Computed properties of SbNbH8 (Cmmm)

This crystal was modelled from SbNbF8 (P-1; itself made from RuF4 by substitution) by replacing F by H.

PBE+D3(BJ): plane-wave DFT (VASP), gave the structure

Computing times, on virtual CPUs of a shared server
Method | k-points | One run
PBE+D3(BJ) (VASP) | 6×10×10 | 5 min on 1 CPU
One run is the wall time to compute the 10-atom cell from scratch, at fixed geometry with those k-points, plus any analysis of its bands, orbitals and charges, which differs between methods.

The cell's proportions changed by 126% as it relaxed. A machine-learned potential finds that this structure, once disturbed, distorts and gains at least 215 meV per atom. The density of states is a broadened average over interpolated bands, and can be 20% or more from the value at the Fermi level itself.

The crystal is orthorhombic (Cmmm). Its primitive cell in extended XYZ format, in Å:
10
Lattice="8.867 0.0007 0.0006 -0.0003 3.3868 -0.1795 -0.0001 -1.7426 3.1459" pbc="T T T"
H 2.511 0.62 1.849
H 4.433 2.492 0.353
H 0 -0.007 1.024
H 6.356 0.62 1.849
H 2.511 1.025 1.118
H 0 1.651 1.942
H 4.433 -0.847 2.614
H 6.356 1.025 1.118
Nb 4.433 0.822 1.484
Sb 0 1.693 -0.09

In PBE+D3(BJ) it is unstable against its elements.

Property | PBE+D3(BJ)
Formation energy (eV/atom) | 0.359
Volume per atom (Å³) | 9.17
Density of states at E_F (states/eV per atom) | 0.29

It has no band gap in PBE+D3(BJ), and the states at the Fermi level are mainly Nb d. Local-orbital optB88-vdW in the program CP2K disagrees on the volume per atom, giving 10.25 Å³.